Relaxed structures from a DFT study of W on Ge's site in Ge (Fd-3m); neutral

They can include metastable forms, forms that only their symmetry keeps from distorting, and reference structures, such as a clean host or a free molecule. Many lattices were held, and may come from another functional.

A supercell with the defect (63 Ge and 1 W atoms, net moment 2 μB), relaxed in r2SCAN:
64
Lattice="0 0 11.3609 0 -11.3609 0 11.3609 0 0" pbc="T T T"
W 0.711 -10.652 0.714
Ge 6.39 -10.651 0.712
Ge 3.56 -7.801 0.713
Ge 9.22 -7.801 0.712
Ge 0.71 -4.971 0.712
Ge 6.391 -4.971 0.713
Ge 3.562 -2.142 0.712
Ge 9.219 -2.141 0.714
Ge 4.971 -9.231 2.132
Ge 10.639 -9.219 2.146
Ge 2.13 -6.39 2.132
Ge 7.805 -6.385 2.137
Ge 4.978 -3.557 2.137
Ge 10.651 -3.551 2.132
Ge 2.145 -0.722 2.145
Ge 7.809 -0.71 2.132
Ge 3.563 -10.65 3.565
Ge 9.219 -10.652 3.563
Ge 0.711 -7.8 3.564
Ge 6.389 -7.811 3.552
Ge 3.55 -4.972 3.553
Ge 9.232 -4.969 3.553
Ge 0.71 -2.141 3.563
Ge 6.393 -2.13 3.553
Ge 2.131 -9.231 4.974
Ge 7.804 -9.228 4.979
Ge 4.971 -6.39 4.973
Ge 10.648 -6.384 4.98
Ge 2.134 -3.557 4.979
Ge 7.811 -3.551 4.973
Ge 4.978 -0.714 4.981
Ge 10.651 -0.71 4.973
Ge 0.71 -10.651 6.393
Ge 6.391 -10.651 6.394
Ge 3.55 -7.811 6.391
Ge 9.231 -7.811 6.395
Ge 0.71 -4.97 6.394
Ge 6.39 -4.97 6.393
Ge 3.55 -2.13 6.395
Ge 9.231 -2.13 6.391
Ge 4.977 -9.228 7.807
Ge 10.651 -9.231 7.812
Ge 2.134 -6.384 7.807
Ge 7.81 -6.39 7.813
Ge 4.971 -3.551 7.813
Ge 10.648 -3.556 7.808
Ge 2.13 -0.71 7.812
Ge 7.805 -0.713 7.807
Ge 3.561 -10.652 9.222
Ge 9.22 -10.65 9.223
Ge 0.709 -7.8 9.222
Ge 6.392 -7.81 9.234
Ge 3.55 -4.969 9.234
Ge 9.231 -4.972 9.234
Ge 0.711 -2.14 9.223
Ge 6.389 -2.13 9.233
Ge 2.142 -9.219 10.641
Ge 10.638 -0.722 10.643
Ge 7.81 -9.231 10.653
Ge 4.976 -6.385 10.651
Ge 10.651 -6.39 10.653
Ge 2.13 -3.551 10.654
Ge 7.804 -3.557 10.651
Ge 4.971 -0.71 10.653

A supercell with the defect (215 Ge and 1 W atoms, net moment 2 μB), relaxed in r2SCAN:
216
Lattice="0 0 17.0413 0 -17.0413 0 17.0413 0 0" pbc="T T T"
W 0.711 -16.332 0.709
Ge 6.39 -16.332 0.709
Ge 12.073 -16.332 0.709
Ge 3.563 -13.48 0.709
Ge 9.231 -13.492 0.709
Ge 14.9 -13.48 0.709
Ge 0.711 -10.653 0.709
Ge 6.396 -10.646 0.711
Ge 12.066 -10.646 0.707
Ge 3.551 -7.811 0.709
Ge 9.231 -7.811 0.709
Ge 14.912 -7.811 0.709
Ge 0.711 -4.97 0.709
Ge 6.396 -4.976 0.707
Ge 12.066 -4.976 0.711
Ge 3.563 -2.143 0.709
Ge 9.231 -2.131 0.709
Ge 14.9 -2.143 0.709
Ge 4.971 -14.909 2.132
Ge 10.65 -14.911 2.13
Ge 16.318 -14.898 2.143
Ge 2.131 -12.069 2.132
Ge 7.811 -12.07 2.131
Ge 13.481 -12.061 2.133
Ge 4.97 -9.229 2.131
Ge 10.648 -9.228 2.132
Ge 16.331 -9.23 2.13
Ge 2.129 -6.39 2.13
Ge 7.812 -6.392 2.132
Ge 13.49 -6.391 2.131
Ge 4.979 -3.559 2.133
Ge 16.33 -3.551 2.132
Ge 10.649 -3.55 2.131
Ge 2.142 -0.721 2.143
Ge 7.81 -0.709 2.13
Ge 13.489 -0.71 2.132
Ge 9.231 -16.332 3.55
Ge 6.392 -13.491 3.55
Ge 12.07 -13.491 3.55
Ge 3.551 -10.651 3.55
Ge 14.911 -10.65 3.55
Ge 0.711 -7.811 3.55
Ge 3.551 -4.973 3.55
Ge 14.911 -4.972 3.55
Ge 6.393 -2.131 3.55
Ge 12.071 -2.131 3.55
Ge 3.563 -16.332 3.561
Ge 14.9 -16.332 3.561
Ge 0.711 -13.48 3.561
Ge 9.231 -10.651 3.55
Ge 6.392 -7.812 3.55
Ge 12.071 -7.811 3.55
Ge 9.232 -4.971 3.55
Ge 0.711 -2.143 3.561
Ge 2.131 -14.909 4.972
Ge 7.811 -14.91 4.971
Ge 13.481 -14.908 4.981
Ge 4.969 -12.07 4.971
Ge 10.65 -12.069 4.972
Ge 16.328 -12.061 4.981
Ge 2.13 -9.229 4.971
Ge 7.81 -9.23 4.972
Ge 13.49 -9.23 4.972
Ge 4.97 -6.39 4.972
Ge 10.65 -6.39 4.972
Ge 16.33 -6.391 4.971
Ge 2.132 -3.559 4.981
Ge 7.81 -3.55 4.972
Ge 13.491 -3.549 4.971
Ge 4.979 -0.712 4.981
Ge 10.649 -0.71 4.971
Ge 16.33 -0.71 4.972
Ge 0.711 -16.332 6.389
Ge 6.396 -16.33 6.395
Ge 12.066 -16.334 6.395
Ge 3.551 -13.491 6.39
Ge 9.231 -13.491 6.39
Ge 14.911 -13.491 6.392
Ge 6.391 -10.652 6.389
Ge 12.071 -10.651 6.39
Ge 0.713 -10.646 6.395
Ge 3.551 -7.812 6.39
Ge 9.231 -7.811 6.39
Ge 14.911 -7.811 6.39
Ge 0.709 -4.976 6.395
Ge 6.391 -4.971 6.39
Ge 12.072 -4.971 6.389
Ge 3.551 -2.131 6.392
Ge 9.232 -2.131 6.39
Ge 14.911 -2.131 6.39
Ge 4.97 -14.91 7.812
Ge 10.648 -14.909 7.813
Ge 16.331 -14.911 7.811
Ge 2.13 -12.07 7.812
Ge 7.81 -12.07 7.811
Ge 13.49 -12.069 7.812
Ge 4.97 -9.23 7.811
Ge 10.65 -9.23 7.811
Ge 16.329 -9.228 7.813
Ge 2.131 -6.392 7.813
Ge 7.81 -6.39 7.811
Ge 13.49 -6.39 7.811
Ge 4.97 -3.55 7.812
Ge 10.65 -3.55 7.811
Ge 16.33 -3.55 7.812
Ge 2.129 -0.709 7.811
Ge 7.812 -0.711 7.813
Ge 13.49 -0.71 7.812
Ge 3.551 -16.332 9.23
Ge 9.231 -16.332 9.23
Ge 14.912 -16.332 9.23
Ge 0.711 -13.492 9.23
Ge 6.392 -13.491 9.23
Ge 12.071 -13.491 9.23
Ge 3.551 -10.651 9.23
Ge 9.231 -10.651 9.23
Ge 14.911 -10.651 9.23
Ge 0.711 -7.811 9.23
Ge 6.391 -7.811 9.23
Ge 12.072 -7.811 9.23
Ge 3.551 -4.971 9.23
Ge 9.231 -4.971 9.23
Ge 14.911 -4.971 9.23
Ge 0.711 -2.131 9.23
Ge 6.392 -2.131 9.23
Ge 12.071 -2.131 9.23
Ge 7.812 -14.909 10.649
Ge 2.131 -9.228 10.649
Ge 16.329 -6.392 10.649
Ge 10.648 -0.711 10.649
Ge 2.129 -14.911 10.651
Ge 13.49 -14.91 10.651
Ge 4.97 -12.069 10.651
Ge 10.65 -12.07 10.652
Ge 16.33 -12.07 10.651
Ge 7.81 -9.23 10.651
Ge 13.49 -9.23 10.652
Ge 4.97 -6.39 10.652
Ge 10.65 -6.39 10.651
Ge 7.81 -3.55 10.652
Ge 13.49 -3.55 10.651
Ge 2.13 -3.55 10.651
Ge 4.97 -0.71 10.651
Ge 16.331 -0.709 10.651
Ge 0.711 -16.332 12.071
Ge 6.396 -16.334 12.065
Ge 12.066 -16.33 12.065
Ge 3.551 -13.491 12.068
Ge 9.232 -13.491 12.07
Ge 14.911 -13.491 12.07
Ge 6.391 -10.651 12.07
Ge 12.072 -10.652 12.071
Ge 0.709 -10.646 12.065
Ge 3.551 -7.811 12.07
Ge 9.231 -7.811 12.07
Ge 14.911 -7.812 12.07
Ge 0.713 -4.976 12.065
Ge 6.391 -4.971 12.071
Ge 12.071 -4.971 12.07
Ge 3.551 -2.131 12.07
Ge 9.231 -2.131 12.07
Ge 14.911 -2.131 12.068
Ge 4.979 -14.908 13.482
Ge 10.649 -14.91 13.491
Ge 16.33 -14.909 13.491
Ge 2.132 -12.061 13.482
Ge 7.81 -12.069 13.491
Ge 13.491 -12.07 13.492
Ge 4.97 -9.23 13.491
Ge 10.65 -9.23 13.491
Ge 16.33 -9.229 13.491
Ge 2.13 -6.391 13.491
Ge 7.81 -6.39 13.491
Ge 13.49 -6.39 13.491
Ge 10.65 -3.55 13.491
Ge 16.328 -3.559 13.482
Ge 4.969 -3.549 13.492
Ge 2.131 -0.71 13.491
Ge 7.811 -0.71 13.491
Ge 13.481 -0.712 13.482
Ge 3.563 -16.332 14.899
Ge 9.231 -16.332 14.91
Ge 14.9 -16.332 14.899
Ge 0.711 -13.48 14.899
Ge 6.393 -13.491 14.91
Ge 12.071 -13.491 14.91
Ge 9.232 -10.651 14.91
Ge 14.911 -10.651 14.91
Ge 3.551 -10.65 14.91
Ge 0.711 -7.811 14.91
Ge 6.392 -7.811 14.91
Ge 12.071 -7.812 14.91
Ge 3.551 -4.972 14.91
Ge 9.231 -4.971 14.91
Ge 14.911 -4.973 14.91
Ge 0.711 -2.143 14.899
Ge 6.392 -2.131 14.91
Ge 12.07 -2.131 14.91
Ge 2.142 -14.898 16.32
Ge 7.81 -14.911 16.333
Ge 13.489 -14.909 16.331
Ge 4.979 -12.061 16.33
Ge 10.649 -12.07 16.332
Ge 16.33 -12.069 16.331
Ge 2.129 -9.23 16.333
Ge 7.812 -9.228 16.331
Ge 13.49 -9.229 16.332
Ge 4.97 -6.391 16.332
Ge 10.648 -6.392 16.331
Ge 16.331 -6.39 16.333
Ge 2.131 -3.551 16.331
Ge 13.481 -3.559 16.33
Ge 7.811 -3.55 16.332
Ge 4.971 -0.71 16.331
Ge 10.65 -0.709 16.333
Ge 16.318 -0.721 16.32

A supercell with the defect (63 Ge and 1 W atoms, net moment 2 μB), relaxed in HSE06 with r2SCAN's correction to the forces for the k-mesh:
64
Lattice="0 0 11.3504 0 -11.3504 0 11.3504 0 0" pbc="T T T"
W 0.71 -10.642 0.709
Ge 6.384 -10.642 0.708
Ge 3.557 -7.793 0.711
Ge 9.213 -7.795 0.708
Ge 0.709 -4.967 0.708
Ge 6.386 -4.966 0.71
Ge 3.559 -2.141 0.706
Ge 9.212 -2.139 0.711
Ge 4.966 -9.221 2.129
Ge 10.626 -9.206 2.145
Ge 2.126 -6.383 2.129
Ge 7.797 -6.378 2.132
Ge 4.971 -3.552 2.131
Ge 10.64 -3.547 2.129
Ge 2.143 -0.723 2.143
Ge 7.801 -0.708 2.129
Ge 6.384 -7.804 3.546
Ge 3.548 -4.968 3.545
Ge 9.224 -4.965 3.546
Ge 6.387 -2.129 3.546
Ge 3.558 -10.639 3.558
Ge 9.212 -10.643 3.556
Ge 0.711 -7.793 3.557
Ge 0.708 -2.139 3.556
Ge 2.126 -9.221 4.968
Ge 7.797 -9.219 4.973
Ge 4.965 -6.384 4.966
Ge 10.638 -6.377 4.974
Ge 2.131 -3.552 4.972
Ge 7.802 -3.546 4.966
Ge 4.971 -0.711 4.973
Ge 10.639 -0.708 4.967
Ge 0.709 -10.642 6.383
Ge 6.386 -10.641 6.384
Ge 3.549 -7.805 6.382
Ge 9.223 -7.804 6.385
Ge 0.711 -4.966 6.384
Ge 6.385 -4.967 6.383
Ge 3.548 -2.129 6.385
Ge 9.224 -2.13 6.382
Ge 4.971 -9.22 7.799
Ge 10.639 -9.222 7.803
Ge 2.131 -6.378 7.798
Ge 7.802 -6.384 7.804
Ge 10.638 -3.553 7.798
Ge 4.965 -3.547 7.803
Ge 2.126 -0.709 7.802
Ge 7.797 -0.712 7.798
Ge 3.558 -10.645 9.209
Ge 9.211 -10.64 9.211
Ge 0.708 -7.794 9.211
Ge 6.387 -7.805 9.221
Ge 3.548 -4.965 9.222
Ge 9.223 -4.968 9.221
Ge 0.712 -2.141 9.21
Ge 6.384 -2.129 9.221
Ge 2.143 -9.208 10.626
Ge 7.801 -9.221 10.643
Ge 4.971 -6.378 10.639
Ge 10.639 -6.383 10.642
Ge 7.797 -3.553 10.638
Ge 2.127 -3.548 10.642
Ge 4.966 -0.709 10.641
Ge 10.626 -0.724 10.627

A supercell with the defect (63 Ge and 1 W atoms, net moment 2 μB), relaxed in PBEsol with r2SCAN's correction to the forces for the k-mesh:
64
Lattice="0 0 11.4023 0 -11.4023 0 11.4023 0 0" pbc="T T T"
W 0.709 -10.686 0.716
Ge 6.416 -10.692 0.709
Ge 3.572 -7.835 0.712
Ge 9.256 -7.831 0.708
Ge 0.715 -4.991 0.709
Ge 6.414 -4.989 0.714
Ge 3.572 -2.147 0.712
Ge 9.26 -2.148 0.713
Ge 4.99 -9.266 2.136
Ge 10.69 -9.265 2.139
Ge 2.138 -6.413 2.137
Ge 7.834 -6.409 2.142
Ge 4.992 -3.567 2.146
Ge 10.691 -3.566 2.136
Ge 2.134 -0.708 2.136
Ge 7.838 -0.713 2.137
Ge 3.574 -10.689 3.568
Ge 9.256 -10.695 3.572
Ge 0.718 -7.83 3.572
Ge 6.411 -7.84 3.561
Ge 3.562 -4.992 3.563
Ge 9.266 -4.986 3.562
Ge 0.712 -2.149 3.567
Ge 6.417 -2.136 3.564
Ge 2.139 -9.265 4.989
Ge 7.833 -9.26 4.993
Ge 4.987 -6.412 4.99
Ge 10.685 -6.409 4.994
Ge 2.139 -3.567 4.995
Ge 7.838 -3.562 4.99
Ge 4.992 -0.714 4.996
Ge 10.69 -0.713 4.989
Ge 0.715 -10.692 6.411
Ge 6.414 -10.689 6.414
Ge 3.563 -7.839 6.411
Ge 9.265 -7.84 6.416
Ge 0.712 -4.989 6.414
Ge 6.415 -4.989 6.412
Ge 3.564 -2.139 6.415
Ge 9.264 -2.137 6.411
Ge 4.992 -9.257 7.836
Ge 10.69 -9.266 7.836
Ge 2.14 -6.407 7.835
Ge 7.837 -6.412 7.84
Ge 4.988 -3.563 7.839
Ge 10.682 -3.567 7.835
Ge 2.137 -0.712 7.839
Ge 7.832 -0.715 7.835
Ge 3.572 -10.691 9.256
Ge 9.26 -10.69 9.254
Ge 0.712 -7.835 9.253
Ge 6.417 -7.839 9.266
Ge 3.564 -4.987 9.264
Ge 9.264 -4.992 9.266
Ge 0.713 -2.147 9.255
Ge 6.412 -2.139 9.263
Ge 2.132 -9.267 10.693
Ge 7.838 -9.265 10.689
Ge 4.992 -6.407 10.689
Ge 10.69 -6.413 10.689
Ge 2.138 -3.562 10.69
Ge 7.832 -3.567 10.688
Ge 4.988 -0.712 10.69
Ge 10.692 -0.709 10.694
